Relaxed structures: Hf4O4TeS3

The S and Te atoms of Hf4O4TeS3 were arranged in different patterns on the sites that they share. All patterns used one cell of 24 atoms with 8 of these sites, and the atoms and the lattice relaxed.

Hf4O4TeS3 (I4mm), I4mm order with 57% unlike pairs, relaxed in HSE06+D3 (VASP):
{"group": "I4mm", "cell": {"a": 4.866, "c": 16.83}, "sites": [["Hf", "2a", 0, 0, 0.3275], ["Hf", "2a", 0, 0, 0.8249], ["Hf", "4b", 0, 0.5, 0.1784], ["O", "8c", 0.2481, 0.2481, 0.2521], ["S", "2a", 0, 0, 0.6061], ["S", "4b", 0, 0.5, 0.4005], ["Te", "2a", 0, 0, 0.0755]]}

Hf4O4TeS3 (I4mm), I4mm order with 57% unlike pairs, relaxed in rev-vdW-DF2 (VASP):
{"group": "I4mm", "cell": {"a": 4.902, "c": 16.464}, "sites": [["Hf", "2a", 0, 0, 0.3302], ["Hf", "2a", 0, 0, 0.8273], ["Hf", "4b", 0, 0.5, 0.1762], ["O", "8c", 0.2481, 0.2481, 0.2521], ["S", "2a", 0, 0, 0.6014], ["S", "4b", 0, 0.5, 0.4045], ["Te", "2a", 0, 0, 0.0712]]}

Hf4O4TeS3 (I4mm), I4mm order with 57% unlike pairs, relaxed in r2SCAN+D3(BJ) (VASP):
{"group": "I4mm", "cell": {"a": 4.883, "c": 16.573}, "sites": [["Hf", "2a", 0, 0, 0.3264], ["Hf", "2a", 0, 0, 0.8289], ["Hf", "4b", 0, 0.5, 0.1771], ["O", "8c", 0.2482, 0.2482, 0.7521], ["S", "2a", 0, 0, 0.1034], ["S", "4b", 0, 0.5, 0.4027], ["Te", "2a", 0, 0, 0.5732]]}

Hf4O4TeS3 (I4mm), I4mm order with 43% unlike pairs, relaxed in HSE06+D3 (VASP):
{"group": "I4mm", "cell": {"a": 4.867, "c": 16.827}, "sites": [["Hf", "2a", 0, 0, 0.325], ["Hf", "2a", 0, 0, 0.8275], ["Hf", "4b", 0, 0.5, 0.1784], ["O", "8c", 0.2481, 0.2481, 0.7521], ["S", "2a", 0, 0, 0.1061], ["S", "4b", 0, 0.5, 0.4004], ["Te", "2a", 0, 0, 0.5755]]}

Hf4O4TeS3 (I4mm), I4mm order with 43% unlike pairs, relaxed in rev-vdW-DF2 (VASP):
{"group": "I4mm", "cell": {"a": 4.902, "c": 16.466}, "sites": [["Hf", "2a", 0, 0, 0.3273], ["Hf", "2a", 0, 0, 0.8302], ["Hf", "4b", 0, 0.5, 0.1762], ["O", "8c", 0.2481, 0.2481, 0.7521], ["S", "2a", 0, 0, 0.1015], ["S", "4b", 0, 0.5, 0.4045], ["Te", "2a", 0, 0, 0.5712]]}

Hf4O4TeS3 (I4mm), I4mm order with 43% unlike pairs, relaxed in r2SCAN+D3(BJ) (VASP):
{"group": "I4mm", "cell": {"a": 4.883, "c": 16.589}, "sites": [["Hf", "2a", 0, 0, 0.3263], ["Hf", "2a", 0, 0, 0.8289], ["Hf", "4b", 0, 0.5, 0.1772], ["O", "8c", 0.2481, 0.2481, 0.7521], ["S", "2a", 0, 0, 0.1036], ["S", "4b", 0, 0.5, 0.4026], ["Te", "2a", 0, 0, 0.5733]]}

Hf4O4TeS3 (Pmm2), relaxed in rev-vdW-DF2 (VASP):
{"group": "Pmm2", "cell": {"a": 3.594, "b": 7.255, "c": 6.593}, "sites": [["Hf", "1c", 0.5, 0, 0.1737], ["Hf", "1d", 0.5, 0.5, 0.203], ["Hf", "2g", 0, 0.2636, 0.8154], ["O", "1a", 0, 0, 0.9991], ["O", "1b", 0, 0.5, 0.0065], ["O", "2h", 0.5, 0.2531, 0.0033], ["S", "1d", 0.5, 0.5, 0.6376], ["S", "2g", 0, 0.2618, 0.3642], ["Te", "1c", 0.5, 0, 0.6143]]}

Hf4O4TeS3 (Pmm2), relaxed in r2SCAN+D3(BJ) (VASP):
{"group": "Pmm2", "cell": {"a": 3.568, "b": 7.197, "c": 6.65}, "sites": [["Hf", "1c", 0.5, 0, 0.175], ["Hf", "1d", 0.5, 0.5, 0.2003], ["Hf", "2g", 0, 0.2627, 0.8192], ["O", "1a", 0, 0, 0.9996], ["O", "1b", 0, 0.5, 0.006], ["O", "2h", 0.5, 0.2523, 0.0031], ["S", "1d", 0.5, 0.5, 0.6418], ["S", "2g", 0, 0.2618, 0.3592], ["Te", "1c", 0.5, 0, 0.6143]]}

Hf4O4TeS3 (Amm2), relaxed in rev-vdW-DF2 (VASP):
{"group": "Amm2", "cell": {"a": 3.481, "b": 6.971, "c": 15.663}, "sites": [["Hf", "2b", 0.5, 0, 0.4133], ["Hf", "2b", 0.5, 0, 0.9205], ["Hf", "4d", 0, 0.2411, 0.5769], ["O", "2a", 0, 0, 0.0038], ["O", "2a", 0, 0, 0.493], ["O", "4e", 0.5, 0.2483, 0.4979], ["S", "2b", 0.5, 0, 0.6566], ["S", "4d", 0, 0.24, 0.8398], ["Te", "2b", 0.5, 0, 0.1837]]}

Hf4O4TeS3 (Amm2), relaxed in r2SCAN+D3(BJ) (VASP):
{"group": "Amm2", "cell": {"a": 3.463, "b": 6.921, "c": 16.152}, "sites": [["Hf", "2b", 0.5, 0, 0.418], ["Hf", "2b", 0.5, 0, 0.9226], ["Hf", "4d", 0, 0.2428, 0.5746], ["O", "2a", 0, 0, 0.002], ["O", "2a", 0, 0, 0.4943], ["O", "4e", 0.5, 0.2493, 0.4979], ["S", "2b", 0.5, 0, 0.6515], ["S", "4d", 0, 0.2438, 0.8442], ["Te", "2b", 0.5, 0, 0.1782]]}
